Relaxed structures: V2IrNi2Si4

A uniaxial stress strained V2IrNi2Si4 along [0001]. Positive strain is tensile. The atoms and the rest of the lattice relaxed, so that the only stress is the imposed one.

V2IrNi2Si4 (P3m1), -2% uniaxial strain along [0001], spin-polarized, relaxed in PBEsol (VASP):
{"group": "P3m1", "cell": {"a": 3.854, "c": 9.785}, "sites": [["Ir", "1b", "1/3", "2/3", 0.3331], ["Ni", "1a", 0, 0, 0.9952], ["Ni", "1c", "2/3", "1/3", 0.6742], ["Si", "1a", 0, 0, 0.2311], ["Si", "1b", "1/3", "2/3", 0.08], ["Si", "1c", "2/3", "1/3", 0.4368], ["Si", "1c", "2/3", "1/3", 0.9115], ["V", "1a", 0, 0, 0.7512], ["V", "1b", "1/3", "2/3", 0.587]]}

V2IrNi2Si4 (P3m1), -1% uniaxial strain along [0001], spin-polarized, relaxed in PBEsol (VASP):
{"group": "P3m1", "cell": {"a": 3.84, "c": 9.885}, "sites": [["Ir", "1b", "1/3", "2/3", 0.3329], ["Ni", "1a", 0, 0, 0.9954], ["Ni", "1c", "2/3", "1/3", 0.6743], ["Si", "1a", 0, 0, 0.2298], ["Si", "1b", "1/3", "2/3", 0.081], ["Si", "1c", "2/3", "1/3", 0.4378], ["Si", "1c", "2/3", "1/3", 0.9107], ["V", "1a", 0, 0, 0.7522], ["V", "1b", "1/3", "2/3", 0.5858]]}

V2IrNi2Si4 (P3m1), +1% uniaxial strain along [0001], spin-polarized, relaxed in PBEsol (VASP):
{"group": "P3m1", "cell": {"a": 3.814, "c": 10.085}, "sites": [["Ir", "1b", "1/3", "2/3", 0.3323], ["Ni", "1a", 0, 0, 0.9959], ["Ni", "1c", "2/3", "1/3", 0.6744], ["Si", "1a", 0, 0, 0.2278], ["Si", "1b", "1/3", "2/3", 0.0827], ["Si", "1c", "2/3", "1/3", 0.4395], ["Si", "1c", "2/3", "1/3", 0.9096], ["V", "1a", 0, 0, 0.7542], ["V", "1b", "1/3", "2/3", 0.5836]]}

V2IrNi2Si4 (P3m1), +2% uniaxial strain along [0001], spin-polarized, relaxed in PBEsol (VASP):
{"group": "P3m1", "cell": {"a": 3.8, "c": 10.185}, "sites": [["Ir", "1b", "1/3", "2/3", 0.3319], ["Ni", "1a", 0, 0, 0.9962], ["Ni", "1c", "2/3", "1/3", 0.6743], ["Si", "1a", 0, 0, 0.2268], ["Si", "1b", "1/3", "2/3", 0.0836], ["Si", "1c", "2/3", "1/3", 0.4402], ["Si", "1c", "2/3", "1/3", 0.909], ["V", "1a", 0, 0, 0.7553], ["V", "1b", "1/3", "2/3", 0.5826]]}

V2IrNi2Si4 (P3m1), +2% uniaxial strain along [0001], other dimensions held, spin-polarized, relaxed in PBEsol (VASP):
{"group": "P3m1", "cell": {"a": 3.827, "c": 10.185}, "sites": [["Ir", "1b", "1/3", "2/3", 0.3327], ["Ni", "1a", 0, 0, 0.9962], ["Ni", "1c", "2/3", "1/3", 0.6737], ["Si", "1a", 0, 0, 0.2279], ["Si", "1b", "1/3", "2/3", 0.0838], ["Si", "1c", "2/3", "1/3", 0.4393], ["Si", "1c", "2/3", "1/3", 0.9088], ["V", "1a", 0, 0, 0.7546], ["V", "1b", "1/3", "2/3", 0.583]]}
